Relaxed structures: Hg4SSe2Te

In Hg4SSe2Te, one Se atom in 8 was replaced by P, As or I. All runs used one cell of 32 atoms, in which the atoms and the lattice relaxed.

Hg4SSe2Te (Pmm2), relaxed in r2SCAN:
{"group": "Pmm2", "cell": {"a": 4.391, "b": 8.792, "c": 6.21}, "sites": [["Hg", "1a", 0, 0, 0.7808], ["Hg", "1b", 0, 0.5, 0.7131], ["Hg", "2h", 0.5, 0.2352, 0.2519], ["S", "1c", 0.5, 0, 0.0017], ["Se", "2g", 0, 0.2362, 0.5012], ["Te", "1d", 0.5, 0.5, 0.9983]]}

Hg4SSe2Te (Pmm2), relaxed in PBEsol:
{"group": "Pmm2", "cell": {"a": 4.35, "b": 8.715, "c": 6.161}, "sites": [["Hg", "1a", 0, 0, 0.7794], ["Hg", "1b", 0, 0.5, 0.7147], ["Hg", "2h", 0.5, 0.2344, 0.2516], ["S", "1c", 0.5, 0, 0.0012], ["Se", "2g", 0, 0.2366, 0.5011], ["Te", "1d", 0.5, 0.5, 0.9991]]}

P substituting for Se in Hg4SSe2Te (Pmm2), 1 in 8, relaxed in r2SCAN:
32
Lattice="-8.7216 -0.0067 -6.1994 8.7216 -0.0067 -6.1994 0 -8.7606 -6.209" pbc="T T T"
Se 0 -6.714 -15.522
Hg -2.167 -6.662 -13.929
Hg 2.167 -6.662 -13.929
S -6.527 -8.766 -12.423
S -2.163 -8.755 -12.424
S 2.163 -8.755 -12.424
S 6.527 -8.766 -12.423
Te -2.222 -4.318 -12.413
Te 2.222 -4.318 -12.413
Hg 0 -0.039 -11.059
Hg 0 -4.41 -10.691
Hg -4.402 -4.387 -10.616
Hg 4.402 -4.387 -10.616
Se 0 -6.718 -9.376
Se -4.368 -6.703 -9.313
Se 4.368 -6.703 -9.313
Se -4.37 -2.088 -9.277
Se 0 -2.101 -9.318
Se 4.37 -2.088 -9.277
Hg -6.715 -1.982 -7.893
Hg 6.715 -1.982 -7.893
Hg -2.151 -6.696 -7.798
Hg 2.151 -6.696 -7.798
Hg -2.175 -2.076 -7.736
Hg 2.175 -2.076 -7.736
Te -2.119 -4.405 -6.176
Te 2.119 -4.405 -6.176
Hg -4.34 -0.042 -4.839
Hg 4.34 -0.042 -4.839
Hg 0 -0.256 -4.75
Hg 0 -4.285 -4.22
P 0 -2.1 -3.112

P substituting for Se in Hg4SSe2Te (Pmm2), 1 in 8, relaxed in PBEsol:
32
Lattice="-8.646 -0.0072 -6.1435 8.646 -0.0072 -6.1435 0 -8.6867 -6.1537" pbc="T T T"
Se 0 -6.637 -15.388
Hg -2.148 -6.631 -13.813
Hg 2.148 -6.631 -13.813
S -2.144 -8.686 -12.304
S 2.144 -8.686 -12.304
Te -2.2 -4.298 -12.306
Te 2.2 -4.298 -12.306
Hg 0 -0.021 -10.946
Hg 0 -4.357 -10.597
Hg -4.361 -4.342 -10.533
Hg 4.361 -4.342 -10.533
Se 0 -6.648 -9.286
Se -4.329 -6.639 -9.231
Se 4.329 -6.639 -9.231
Se -4.334 -2.071 -9.192
Se 0 -2.079 -9.231
Se 4.334 -2.071 -9.192
Hg -6.647 -1.989 -7.809
Hg 6.647 -1.989 -7.809
Hg -2.137 -6.661 -7.722
Hg 2.137 -6.661 -7.722
Hg -2.158 -2.053 -7.666
Hg 2.158 -2.053 -7.666
S -6.473 -0.016 -6.156
S 6.473 -0.016 -6.156
Te -2.103 -4.373 -6.129
Te 2.103 -4.373 -6.129
Hg -4.308 -0.033 -4.788
Hg 4.308 -0.033 -4.788
Hg 0 -0.218 -4.69
Hg 0 -4.226 -4.227
P 0 -2.075 -3.079

As substituting for Se in Hg4SSe2Te (Pmm2), 1 in 8, relaxed in r2SCAN:
32
Lattice="-8.7486 -0.0055 -6.2128 8.7486 -0.0055 -6.2128 0 -8.7827 -6.2207" pbc="T T T"
Se 0 -6.769 -15.538
Hg -2.187 -6.676 -13.971
Hg 2.187 -6.676 -13.971
S -2.189 -8.772 -12.463
S 2.189 -8.772 -12.463
S -6.541 -8.771 -12.433
S 6.541 -8.771 -12.433
Te -2.22 -4.345 -12.431
Te 2.22 -4.345 -12.431
Hg 0 -0.052 -11.094
Hg -4.412 -4.396 -10.651
Hg 0 -4.421 -10.697
Hg 4.412 -4.396 -10.651
Se 0 -6.728 -9.382
Se -4.373 -6.709 -9.331
Se 4.373 -6.709 -9.331
Se -4.363 -2.095 -9.308
Se 0 -2.108 -9.339
Se 4.363 -2.095 -9.308
Hg -6.657 -1.99 -7.863
Hg 6.657 -1.99 -7.863
Hg -2.158 -6.711 -7.808
Hg 2.158 -6.711 -7.808
Hg -2.173 -2.078 -7.756
Hg 2.173 -2.078 -7.756
Te -2.135 -4.411 -6.195
Te 2.135 -4.411 -6.195
Hg 0 -0.186 -4.821
Hg -4.35 -0.027 -4.834
Hg 4.35 -0.027 -4.834
Hg 0 -4.376 -4.261
As 0 -2.102 -3.117

As substituting for Se in Hg4SSe2Te (Pmm2), 1 in 8, relaxed in PBEsol:
32
Lattice="-8.6724 -0.0056 -6.1574 8.6724 -0.0056 -6.1574 0 -8.7089 -6.1654" pbc="T T T"
Se 0 -6.688 -15.407
Hg -2.167 -6.644 -13.855
Hg 2.167 -6.644 -13.855
S -6.488 -8.707 -12.321
S -2.168 -8.702 -12.344
S 2.168 -8.702 -12.344
S 6.488 -8.707 -12.321
Te -2.199 -4.323 -12.324
Te 2.199 -4.323 -12.324
Hg 0 -0.034 -10.976
Hg -4.369 -4.351 -10.563
Hg 0 -4.369 -10.607
Hg 4.369 -4.351 -10.563
Se 0 -6.658 -9.293
Se 0 -2.086 -9.252
Se -4.335 -6.646 -9.25
Se 4.335 -6.646 -9.25
Se -4.328 -2.075 -9.225
Se 4.328 -2.075 -9.225
Hg -6.589 -1.994 -7.777
Hg 6.589 -1.994 -7.777
Hg -2.144 -6.675 -7.733
Hg 2.144 -6.675 -7.733
Hg -2.157 -2.055 -7.686
Hg 2.157 -2.055 -7.686
Te -2.125 -4.378 -6.15
Te 2.125 -4.378 -6.15
Hg 0 -0.148 -4.76
Hg -4.317 -0.018 -4.788
Hg 4.317 -0.018 -4.788
Hg 0 -4.321 -4.276
As 0 -2.081 -3.085

I substituting for Se in Hg4SSe2Te (Pmm2), 1 in 8, relaxed in r2SCAN:
32
Lattice="-8.886 -0.0007 -6.2533 8.886 -0.0007 -6.2533 0 -8.8736 -6.2542" pbc="T T T"
Se 0 -6.871 -15.623
Hg -2.245 -6.766 -14.131
Hg 2.245 -6.766 -14.131
S -6.646 -8.846 -12.496
S -2.227 -8.845 -12.537
S 2.227 -8.845 -12.537
S 6.646 -8.846 -12.496
Te -2.21 -4.476 -12.464
Te 2.21 -4.476 -12.464
Hg 0 -8.558 -11.317
Hg 0 -0.065 -11.172
Hg -4.41 -8.833 -11.124
Hg 4.41 -8.833 -11.124
Hg -4.418 -4.448 -10.681
Hg 0 -4.431 -10.677
Hg 4.418 -4.448 -10.681
Se -4.435 -6.774 -9.384
Se 0 -6.755 -9.351
Se 4.435 -6.774 -9.384
Se -4.384 -2.093 -9.406
Se 0 -2.106 -9.393
Se 4.384 -2.093 -9.406
Hg -2.244 -6.782 -7.827
Hg 2.244 -6.782 -7.827
Hg -2.173 -2.048 -7.832
Hg 2.173 -2.048 -7.832
Hg -6.308 -2.097 -7.599
Hg 6.308 -2.097 -7.599
Te -2.295 -4.419 -6.267
Te 2.295 -4.419 -6.267
Hg 0 -4.836 -4.774
I 0 -2.144 -3.131

I substituting for Se in Hg4SSe2Te (Pmm2), 1 in 8, relaxed in PBEsol:
32
Lattice="-8.7955 -0.0006 -6.1999 8.7955 -0.0006 -6.1999 0 -8.7908 -6.2007" pbc="T T T"
Se 0 -6.788 -15.485
Hg -2.225 -6.72 -14.002
Hg 2.225 -6.72 -14.002
S -6.584 -8.764 -12.387
S -2.208 -8.77 -12.425
S 2.208 -8.77 -12.425
S 6.584 -8.764 -12.387
Te -2.189 -4.437 -12.365
Te 2.189 -4.437 -12.365
Hg 0 -8.498 -11.202
Hg 0 -0.047 -11.052
Hg -4.374 -8.755 -11.022
Hg 4.374 -8.755 -11.022
Hg -4.377 -4.401 -10.606
Hg 0 -4.383 -10.604
Hg 4.377 -4.401 -10.606
Se -4.389 -6.705 -9.307
Se 0 -6.686 -9.274
Se 4.389 -6.705 -9.307
Se -4.345 -2.076 -9.325
Se 0 -2.086 -9.309
Se 4.345 -2.076 -9.325
Hg -2.219 -6.73 -7.762
Hg 2.219 -6.73 -7.762
Hg -2.158 -2.032 -7.763
Hg 2.158 -2.032 -7.763
Hg -6.281 -2.071 -7.553
Hg 6.281 -2.071 -7.553
Te -2.269 -4.382 -6.219
Te 2.269 -4.382 -6.219
Hg 0 -4.743 -4.707
I 0 -2.124 -3.106
